Relaxed structures: Fe7Co2Al3

The Co and Fe atoms of Fe7Co2Al3 were arranged in different patterns on the sites that they share. All patterns used one cell of 12 atoms with 9 of these sites, and the atoms and the lattice relaxed.

Fe7Co2Al3 (Immm), Immm order with 67% unlike pairs, spin-polarized, relaxed in PBEsol:
{"group": "Immm", "cell": {"a": 3.992, "b": 5.652, "c": 11.983}, "sites": [["Al", "2b", 0, 0.5, 0.5], ["Al", "4j", 0, 0.5, 0.1646], ["Co", "4i", 0, 0, 0.1677], ["Fe", "2c", 0, 0, 0.5], ["Fe", "4g", 0, 0.2472, 0], ["Fe", "8l", 0, 0.2515, 0.3326]]}

Fe7Co2Al3 (Immm), Immm order with 33% unlike pairs, spin-polarized, relaxed in PBEsol:
{"group": "Immm", "cell": {"a": 3.996, "b": 5.634, "c": 11.968}, "sites": [["Al", "2d", 0, 0.5, 0], ["Al", "4j", 0, 0.5, 0.336], ["Co", "4h", 0, 0.2487, 0.5], ["Fe", "2a", 0, 0, 0], ["Fe", "4i", 0, 0, 0.3325], ["Fe", "8l", 0, 0.2509, 0.168]]}
